Relaxed structures: YScAsTe

In YScAsTe, every Y atom was replaced by La or Lu. Each began in the structure of YScAsTe, and the atoms and the lattice relaxed within its symmetry.

YScAsTe (R3m), relaxed in AM05 (VASP):
{"group": "R3m", "cell": {"a": 3.988, "c": 20.964}, "sites": [["As", "3a", 0, 0, 0.5874], ["Sc", "3a", 0, 0, 0.1896], ["Te", "3a", 0, 0, 0.7663], ["Y", "3a", 0, 0, 0.0001]]}

YScAsTe (R3m), relaxed in LAK (VASP):
{"group": "R3m", "cell": {"a": 4.093, "c": 21.396}, "sites": [["As", "3a", 0, 0, 0.587], ["Sc", "3a", 0, 0, 0.1904], ["Te", "3a", 0, 0, 0.7663], ["Y", "3a", 0, 0, 0.9996]]}

YScAsTe (R3m), relaxed in OFR2 (VASP):
{"group": "R3m", "cell": {"a": 4.002, "c": 21.01}, "sites": [["As", "3a", 0, 0, 0.5874], ["Sc", "3a", 0, 0, 0.1896], ["Te", "3a", 0, 0, 0.7662], ["Y", "3a", 0, 0, 0.0001]]}

YScAsTe (R3m), relaxed in HISS (our DFT code):
{"group": "R3m", "cell": {"a": 4.024, "c": 21.121}, "sites": [["As", "3a", 0, 0, 0.587], ["Sc", "3a", 0, 0, 0.1899], ["Te", "3a", 0, 0, 0.7664], ["Y", "3a", 0, 0, 0]]}

YScAsTe (R3m), relaxed in HSE06 (our DFT code):
{"group": "R3m", "cell": {"a": 4.026, "c": 21.13}, "sites": [["As", "3a", 0, 0, 0.4128], ["Sc", "3a", 0, 0, 0.8102], ["Te", "3a", 0, 0, 0.2337], ["Y", "3a", 0, 0, 0]]}

YScAsTe (R3m), relaxed in vdW-DF-C09 (SIESTA):
{"group": "R3m", "cell": {"a": 4.0, "c": 21.061}, "sites": [["As", "3a", 0, 0, 0.4127], ["Sc", "3a", 0, 0, 0.8103], ["Te", "3a", 0, 0, 0.2337], ["Y", "3a", 0, 0, 0]]}

LaScAsTe (R3m), relaxed in PBEsol (our DFT code):
{"group": "R3m", "cell": {"a": 4.085, "c": 21.649}, "sites": [["As", "3a", 0, 0, 0.417], ["La", "3a", 0, 0, 0.9992], ["Sc", "3a", 0, 0, 0.8115], ["Te", "3a", 0, 0, 0.229]]}

LaScAsTe (R3m), relaxed in LAK (VASP):
{"group": "R3m", "cell": {"a": 4.216, "c": 22.115}, "sites": [["As", "3a", 0, 0, 0.5826], ["La", "3a", 0, 0, 0], ["Sc", "3a", 0, 0, 0.1894], ["Te", "3a", 0, 0, 0.7713]]}

LaScAsTe (R3m), relaxed in OFR2 (VASP):
{"group": "R3m", "cell": {"a": 4.108, "c": 21.672}, "sites": [["As", "3a", 0, 0, 0.5831], ["La", "3a", 0, 0, 0.0007], ["Sc", "3a", 0, 0, 0.1887], ["Te", "3a", 0, 0, 0.7708]]}

LaScAsTe (R3m), relaxed in HISS (our DFT code):
{"group": "R3m", "cell": {"a": 4.135, "c": 21.818}, "sites": [["As", "3a", 0, 0, 0.5826], ["La", "3a", 0, 0, 0.0006], ["Sc", "3a", 0, 0, 0.189], ["Te", "3a", 0, 0, 0.7711]]}

LaScAsTe (R3m), relaxed in vdW-DF-C09 (SIESTA):
{"group": "R3m", "cell": {"a": 4.101, "c": 21.778}, "sites": [["As", "3a", 0, 0, 0.4172], ["La", "3a", 0, 0, 0.9994], ["Sc", "3a", 0, 0, 0.8113], ["Te", "3a", 0, 0, 0.2287]]}

LuScAsTe (R3m), relaxed in PBEsol (our DFT code):
{"group": "R3m", "cell": {"a": 3.936, "c": 20.74}, "sites": [["As", "3a", 0, 0, 0.4107], ["Lu", "3a", 0, 0, 0.0002], ["Sc", "3a", 0, 0, 0.8103], ["Te", "3a", 0, 0, 0.2355]]}

LuScAsTe (R3m), relaxed in AM05 (VASP):
{"group": "R3m", "cell": {"a": 3.94, "c": 20.767}, "sites": [["As", "3a", 0, 0, 0.4107], ["Lu", "3a", 0, 0, 0.0002], ["Sc", "3a", 0, 0, 0.8102], ["Te", "3a", 0, 0, 0.2355]]}

LuScAsTe (R3m), relaxed in LAK (VASP):
{"group": "R3m", "cell": {"a": 4.037, "c": 21.147}, "sites": [["As", "3a", 0, 0, 0.4107], ["Lu", "3a", 0, 0, 0.0007], ["Sc", "3a", 0, 0, 0.8095], ["Te", "3a", 0, 0, 0.2357]]}

LuScAsTe (R3m), relaxed in OFR2 (VASP):
{"group": "R3m", "cell": {"a": 3.953, "c": 20.81}, "sites": [["As", "3a", 0, 0, 0.5894], ["Lu", "3a", 0, 0, 0.9998], ["Sc", "3a", 0, 0, 0.1898], ["Te", "3a", 0, 0, 0.7643]]}

LuScAsTe (R3m), relaxed in HISS (our DFT code):
{"group": "R3m", "cell": {"a": 3.981, "c": 20.94}, "sites": [["As", "3a", 0, 0, 0.5888], ["Lu", "3a", 0, 0, 0.9996], ["Sc", "3a", 0, 0, 0.1901], ["Te", "3a", 0, 0, 0.7648]]}

LuScAsTe (R3m), relaxed in HSE06 (our DFT code):
{"group": "R3m", "cell": {"a": 3.985, "c": 20.965}, "sites": [["As", "3a", 0, 0, 0.4112], ["Lu", "3a", 0, 0, 0.0003], ["Sc", "3a", 0, 0, 0.81], ["Te", "3a", 0, 0, 0.2352]]}

LuScAsTe (R3m), relaxed in vdW-DF-C09 (SIESTA):
{"group": "R3m", "cell": {"a": 3.951, "c": 20.853}, "sites": [["As", "3a", 0, 0, 0.5892], ["Lu", "3a", 0, 0, 0.9995], ["Sc", "3a", 0, 0, 0.1899], ["Te", "3a", 0, 0, 0.7647]]}
